Relaxed structures: NaYSSe

In NaYSSe, every Na atom was replaced by Li, K or Rb. Each began in the structure of NaYSSe, and the atoms and the lattice relaxed within its symmetry.

NaYSSe (R3m), relaxed in LDA (VASP):
{"group": "R3m", "cell": {"a": 3.971, "c": 19.846}, "sites": [["Na", "3a", 0, 0, 0.0011], ["S", "3a", 0, 0, 0.7551], ["Se", "3a", 0, 0, 0.2435], ["Y", "3a", 0, 0, 0.4947]]}

NaYSSe (R3m), relaxed in LAK (VASP):
{"group": "R3m", "cell": {"a": 4.081, "c": 20.366}, "sites": [["Na", "3a", 0, 0, 0.9997], ["S", "3a", 0, 0, 0.2442], ["Se", "3a", 0, 0, 0.7567], ["Y", "3a", 0, 0, 0.505]]}

LiYSSe (R3m), relaxed in LDA (VASP):
{"group": "R3m", "cell": {"a": 3.904, "c": 18.428}, "sites": [["Li", "3a", 0, 0, 0.9998], ["S", "3a", 0, 0, 0.2521], ["Se", "3a", 0, 0, 0.7481], ["Y", "3a", 0, 0, 0.5056]]}

KYSSe (R3m), relaxed in LDA (VASP):
{"group": "R3m", "cell": {"a": 4.027, "c": 21.842}, "sites": [["K", "3a", 0, 0, 0.9991], ["S", "3a", 0, 0, 0.2368], ["Se", "3a", 0, 0, 0.7649], ["Y", "3a", 0, 0, 0.5049]]}

KYSSe (R3m), relaxed in LAK (VASP):
{"group": "R3m", "cell": {"a": 4.153, "c": 22.401}, "sites": [["K", "3a", 0, 0, 0.001], ["S", "3a", 0, 0, 0.7637], ["Se", "3a", 0, 0, 0.2345], ["Y", "3a", 0, 0, 0.4952]]}

RbYSSe (R3m), relaxed in PBEsol (Quantum ESPRESSO):
{"group": "R3m", "cell": {"a": 4.091, "c": 23.131}, "sites": [["Rb", "3a", 0, 0, 0.0007], ["S", "3a", 0, 0, 0.7673], ["Se", "3a", 0, 0, 0.2311], ["Y", "3a", 0, 0, 0.4953]]}

RbYSSe (R3m), relaxed in LDA (VASP):
{"group": "R3m", "cell": {"a": 4.05, "c": 22.82}, "sites": [["Rb", "3a", 0, 0, 0.0007], ["S", "3a", 0, 0, 0.7667], ["Se", "3a", 0, 0, 0.2317], ["Y", "3a", 0, 0, 0.4953]]}
